Relaxed structures: TaNb3N4

In TaNb3N4, one Ta atom in 4 was replaced by Mo, Hf or W. All runs used one cell of 32 atoms, in which the atoms and the lattice relaxed.

TaNb3N4 (P-6m2), relaxed in PBE (Quantum ESPRESSO):
{"group": "P-6m2", "cell": {"a": 2.957, "c": 11.545}, "sites": [["N", "2g", 0, 0, 0.1249], ["N", "2g", 0, 0, 0.3756], ["Nb", "1c", "1/3", "2/3", 0], ["Nb", "2h", "1/3", "2/3", 0.2497], ["Ta", "1d", "1/3", "2/3", 0.5]]}

TaNb3N4 (P-6m2), relaxed in rev-vdW-DF2 (CP2K):
{"group": "P-6m2", "cell": {"a": 2.947, "c": 11.521}, "sites": [["N", "2g", 0, 0, 0.1252], ["N", "2g", 0, 0, 0.3768], ["Nb", "1e", "2/3", "1/3", 0], ["Nb", "2i", "2/3", "1/3", 0.2501], ["Ta", "1f", "2/3", "1/3", 0.5]]}

Mo substituting for Ta in TaNb3N4 (P-6m2), 1 in 4, relaxed in PBE (Quantum ESPRESSO):
{"group": "P-6m2", "cell": {"a": 5.906, "c": 11.519}, "sites": [["Mo", "1b", 0, 0, 0.5], ["N", "2h", "1/3", "2/3", 0.125], ["N", "2h", "1/3", "2/3", 0.3769], ["N", "6n", 0.3326, 0.1663, 0.1256], ["N", "6n", 0.3343, 0.1671, 0.3775], ["Nb", "1a", 0, 0, 0], ["Nb", "2g", 0, 0, 0.2508], ["Nb", "3j", 0.5, 0.0001, 0], ["Nb", "6n", 0.0007, 0.5004, 0.2499], ["Ta", "3k", 0.5012, 0.0023, 0.5]]}

Hf substituting for Ta in TaNb3N4 (P-6m2), 1 in 4, relaxed in PBE (Quantum ESPRESSO):
{"group": "P-6m2", "cell": {"a": 5.931, "c": 11.544}, "sites": [["Hf", "1b", 0, 0, 0.5], ["N", "2h", "1/3", "2/3", 0.1244], ["N", "2h", "1/3", "2/3", 0.3757], ["N", "6n", 0.3339, 0.1669, 0.1243], ["N", "6n", 0.3367, 0.1683, 0.3729], ["Nb", "1a", 0, 0, 0], ["Nb", "2g", 0, 0, 0.249], ["Nb", "3j", 0.0002, 0.5001, 0], ["Nb", "6n", 0.5006, 0.0012, 0.2494], ["Ta", "3k", 0.0002, 0.5001, 0.5]]}

W substituting for Ta in TaNb3N4 (P-6m2), 1 in 4, relaxed in PBE (Quantum ESPRESSO):
{"group": "P-6m2", "cell": {"a": 5.905, "c": 11.529}, "sites": [["N", "2h", "1/3", "2/3", 0.1251], ["N", "2h", "1/3", "2/3", 0.3765], ["N", "6n", 0.332, 0.166, 0.3779], ["N", "6n", 0.3329, 0.1664, 0.1255], ["Nb", "1a", 0, 0, 0], ["Nb", "2g", 0, 0, 0.2501], ["Nb", "3j", 0.5001, 0.0001, 0], ["Nb", "6n", 0.0008, 0.5004, 0.2498], ["Ta", "3k", 0.5005, 0.001, 0.5], ["W", "1b", 0, 0, 0.5]]}

W substituting for Ta in TaNb3N4 (P-6m2), 1 in 4, relaxed in rev-vdW-DF2 (CP2K):
{"group": "P-6m2", "cell": {"a": 5.886, "c": 11.508}, "sites": [["N", "2h", "1/3", "2/3", 0.1253], ["N", "2h", "1/3", "2/3", 0.3776], ["N", "6n", 0.3321, 0.166, 0.3789], ["N", "6n", 0.3329, 0.1664, 0.1257], ["Nb", "1a", 0, 0, 0], ["Nb", "2g", 0, 0, 0.2504], ["Nb", "3j", 0.5001, 0.0001, 0], ["Nb", "6n", 0.0008, 0.5004, 0.2502], ["Ta", "3k", 0.5005, 0.0009, 0.5], ["W", "1b", 0, 0, 0.5]]}
